Relaxed structures: LuAuAl

In LuAuAl, one Al atom in 9 was replaced by Zn, Ga or In. All runs used one cell of 27 atoms, in which the atoms and the lattice relaxed.

LuAuAl (P31m), relaxed in r2SCAN:
{"group": "P31m", "cell": {"a": 7.129, "c": 4.046}, "sites": [["Al", "3c", 0, 0.7574, 0.5003], ["Au", "1a", 0, 0, 0.0004], ["Au", "2b", "1/3", "2/3", 0.4998], ["Lu", "3c", 0, 0.4145, 0.9997]]}

LuAuAl (P31m), relaxed in PBEsol:
{"group": "P31m", "cell": {"a": 7.096, "c": 4.014}, "sites": [["Al", "3c", 0, 0.2449, 0.4998], ["Au", "1a", 0, 0, 0.9996], ["Au", "2b", "1/3", "2/3", 0.5001], ["Lu", "3c", 0, 0.5856, 0.0003]]}

Zn substituting for Al in LuAuAl (P31m), 1 in 9, relaxed in r2SCAN:
27
Lattice="7.1512 -0.0179 4.0073 -3.5908 6.2195 4.0068 -3.5601 -6.2021 4.0073" pbc="T T T"
Al -0.841 -1.516 2.004
Al 1.734 -0.029 2.004
Zn -0.9 1.56 1.991
Lu -2.092 -3.645 4.025
Lu 1.492 -2.585 4.02
Lu -2.928 0.031 3.982
Au 0.016 -0.028 4.014
Lu 4.203 -0.011 4.025
Lu 1.437 2.551 3.982
Lu -2.094 3.628 3.971
Au -3.573 6.189 3.996
Au 0.007 -4.148 6.03
Au 3.589 -2.08 6.03
Au -3.551 -2.006 5.995
Al -0.858 -1.519 6.024
Al 1.744 -0.017 6.024
Al -0.877 1.519 5.996
Au -3.579 2.077 6.009
Au 3.512 2.072 5.995
Au -0.009 4.138 6.009
Lu 1.488 -2.578 8.041
Lu -2.963 0.017 8.022
Au -0.006 0.011 8.016
Lu 1.467 2.575 8.022
Al -0.882 -1.513 10.003
Al 1.752 0.008 10.003
Al -0.872 1.511 10.043

Zn substituting for Al in LuAuAl (P31m), 1 in 9, relaxed in PBEsol:
27
Lattice="7.1258 -0.0161 3.9665 -3.5765 6.1946 3.9659 -3.549 -6.1792 3.9665" pbc="T T T"
Al -0.85 -1.528 1.984
Al 1.748 -0.028 1.984
Zn -0.905 1.568 1.97
Lu -2.914 0.033 3.936
Lu 1.428 2.54 3.936
Lu -2.086 3.613 3.924
Lu -2.089 -3.635 3.989
Lu 1.485 -2.572 3.98
Au 0.014 -0.024 3.971
Lu 4.193 -0.009 3.989
Au -3.56 6.165 3.956
Au -3.538 -1.999 5.932
Al -0.883 1.529 5.937
Au -3.564 2.07 5.947
Au 3.5 2.064 5.932
Au -0.01 4.122 5.947
Au 0.007 -4.132 5.97
Au 3.575 -2.072 5.97
Al -0.863 -1.528 5.962
Al 1.755 -0.017 5.962
Lu -2.95 0.017 7.942
Au -0.005 0.009 7.935
Lu 1.461 2.564 7.942
Lu 1.483 -2.569 7.964
Al -0.89 -1.524 9.901
Al 1.765 0.009 9.901
Al -0.879 1.522 9.941

Ga substituting for Al in LuAuAl (P31m), 1 in 9, relaxed in r2SCAN:
27
Lattice="7.1313 -0.0044 4.0378 -3.5694 6.1824 4.0377 -3.5618 -6.1781 4.0378" pbc="T T T"
Al -0.85 -1.511 2.02
Al 1.734 -0.019 2.02
Ga -0.888 1.538 2.011
Lu 1.483 -2.568 4.046
Lu -2.938 0.016 4.019
Au 0.011 -0.018 4.04
Lu 1.455 2.552 4.019
Lu -2.082 3.606 4.018
Au -3.557 6.16 4.032
Lu -2.091 -3.626 4.05
Lu 4.186 -0.002 4.05
Au -3.548 -2.006 6.048
Au 3.511 2.07 6.048
Au 0.001 -4.123 6.069
Au 3.571 -2.062 6.069
Al -0.861 -1.502 6.059
Al 1.731 -0.006 6.059
Al -0.866 1.499 6.058
Au -3.563 2.059 6.055
Au -0.002 4.115 6.055
Lu 1.483 -2.568 8.09
Lu -2.958 0.008 8.085
Au 0.001 -0.001 8.073
Lu 1.472 2.565 8.085
Al -0.871 -1.497 10.088
Al 1.732 0.006 10.088
Al -0.864 1.497 10.098

Ga substituting for Al in LuAuAl (P31m), 1 in 9, relaxed in PBEsol:
27
Lattice="7.1114 -0.0042 3.9912 -3.5594 6.165 3.9912 -3.5521 -6.1608 3.9912" pbc="T T T"
Al -0.859 -1.524 1.997
Al 1.749 -0.018 1.997
Ga -0.895 1.55 1.988
Lu -2.088 -3.618 4.005
Lu 1.476 -2.557 3.998
Lu -2.928 0.016 3.973
Au 0.008 -0.015 3.993
Lu 4.177 -0.001 4.005
Lu 1.45 2.544 3.973
Lu -2.077 3.597 3.972
Au -3.548 6.145 3.986
Au 0.001 -4.112 5.997
Au 3.561 -2.057 5.997
Au -3.539 -2.004 5.978
Al -0.867 -1.516 5.989
Al 1.746 -0.007 5.989
Al -0.873 1.512 5.989
Au -3.554 2.054 5.986
Au 3.505 2.063 5.978
Au -0.002 4.105 5.986
Lu 1.478 -2.56 7.998
Lu -2.947 0.007 7.99
Au 0.001 -0.002 7.981
Lu 1.467 2.556 7.99
Al -0.879 -1.511 9.972
Al 1.747 0.006 9.972
Al -0.872 1.511 9.98

In substituting for Al in LuAuAl (P31m), 1 in 9, relaxed in r2SCAN:
27
Lattice="7.1629 -0.0206 4.0419 -3.5994 6.2343 4.042 -3.5636 -6.2135 4.0419" pbc="T T T"
Al -0.847 -1.537 2.022
Al 1.754 -0.035 2.022
In -0.902 1.563 2.007
Lu -2.068 -3.64 4.036
Lu -2.956 0.021 4.033
Lu 4.186 -0.029 4.036
Lu 1.46 2.571 4.033
Lu -2.112 3.658 4.046
Au -3.56 6.166 3.999
Lu 1.51 -2.615 4.059
Au 0.046 -0.08 4.078
Al -0.873 1.513 6.047
Au 0.007 -4.154 6.083
Au 3.594 -2.083 6.083
Au -3.547 -1.96 6.052
Al -0.869 -1.517 6.079
Al 1.748 -0.006 6.079
Au -3.579 2.08 6.058
Au 3.471 2.092 6.052
Au -0.012 4.139 6.058
Lu 1.468 -2.543 8.07
Lu -2.967 0.024 8.101
Au -0.011 0.019 8.082
Lu 1.462 2.581 8.101
Al -0.882 -1.51 10.085
Al 1.749 0.008 10.085
Al -0.871 1.509 10.129

In substituting for Al in LuAuAl (P31m), 1 in 9, relaxed in PBEsol:
27
Lattice="7.1599 -0.02 3.9756 -3.5974 6.2309 3.9759 -3.5627 -6.2107 3.9756" pbc="T T T"
Al -0.859 -1.555 1.989
Al 1.776 -0.034 1.989
In -0.91 1.575 1.973
Lu -2.069 -3.644 3.973
Lu 1.506 -2.608 3.992
Au 0.045 -0.078 4.013
Lu -2.946 0.022 3.965
Lu 4.19 -0.03 3.973
Lu 1.454 2.562 3.965
Lu -2.114 3.662 3.974
Al -0.886 1.534 5.946
Au 0.006 -4.153 5.986
Au 3.593 -2.082 5.986
Au -3.547 -1.964 5.951
Al -0.879 -1.539 5.982
Al 1.773 -0.008 5.982
Au -3.577 2.081 5.956
Au 3.474 2.089 5.951
Au -0.014 4.139 5.956
Lu 1.465 -2.537 7.942
Lu -2.961 0.027 7.967
Au -0.012 0.021 7.951
Lu 1.457 2.578 7.967
Al -0.897 -1.532 9.917
Al 1.775 0.011 9.917
Al -0.885 1.533 9.968
Au 0.039 -0.067 11.882
